Relaxed structures: Ba2Pd6AuB

One point defect at a time was put into Ba2Pd6AuB: B vacancy; Pd-on-Au antisite. The perfect cell has 40 atoms. Its lattice was held, and the atoms relaxed.

A neutral B vacancy in Ba2Pd6AuB (R-3m), 40-atom cell, relaxed in r2SCAN:
{"group": "R-3m", "cell": {"a": 11.786, "c": 19.975}, "sites": [["Au", "3b", 0, 0, 0.5], ["Au", "9d", 0, 0.5, 0.5], ["B", "9e", 0, 0.5, 0], ["Ba", "6c", 0, 0, 0.2142], ["Ba", "18h", 0.0048, 0.5024, 0.7773], ["Pd", "18h", 0.0792, 0.1584, 0.3879], ["Pd", "18h", 0.0842, 0.1683, 0.946], ["Pd", "36i", 0.0087, 0.2529, 0.7209]]}

A neutral B vacancy in Ba2Pd6AuB (R-3m), 40-atom cell, relaxed in PBEsol:
{"group": "R-3m", "cell": {"a": 11.663, "c": 19.757}, "sites": [["Au", "3b", 0, 0, 0.5], ["Au", "9d", 0, 0.5, 0.5], ["B", "9e", 0, 0.5, 0], ["Ba", "6c", 0, 0, 0.2155], ["Ba", "18h", 0.0046, 0.5023, 0.7779], ["Pd", "18h", 0.079, 0.158, 0.388], ["Pd", "18h", 0.0837, 0.1673, 0.9457], ["Pd", "36i", 0.0097, 0.2543, 0.7209]]}

A neutral Pd-on-Au antisite in Ba2Pd6AuB (R-3m), 40-atom cell, relaxed in r2SCAN:
{"group": "R-3m", "cell": {"a": 11.786, "c": 19.975}, "sites": [["Au", "9e", 0, 0.5, 0], ["B", "3b", 0, 0, 0.5], ["B", "9d", 0, 0.5, 0.5], ["Ba", "6c", 0, 0, 0.2804], ["Ba", "18h", 0.002, 0.501, 0.7182], ["Pd", "3a", 0, 0, 0], ["Pd", "18h", 0.0789, 0.1578, 0.8881], ["Pd", "18h", 0.0875, 0.175, 0.4455], ["Pd", "36i", 0.0085, 0.2544, 0.2209]]}

A neutral Pd-on-Au antisite in Ba2Pd6AuB (R-3m), 40-atom cell, relaxed in PBEsol:
{"group": "R-3m", "cell": {"a": 11.663, "c": 19.757}, "sites": [["Au", "9e", 0, 0.5, 0], ["B", "3b", 0, 0, 0.5], ["B", "9d", 0, 0.5, 0.5], ["Ba", "6c", 0, 0, 0.2808], ["Ba", "18h", 0.0019, 0.501, 0.718], ["Pd", "3a", 0, 0, 0], ["Pd", "18h", 0.0788, 0.1576, 0.8885], ["Pd", "18h", 0.0877, 0.1754, 0.4454], ["Pd", "36i", 0.0089, 0.2544, 0.2211]]}
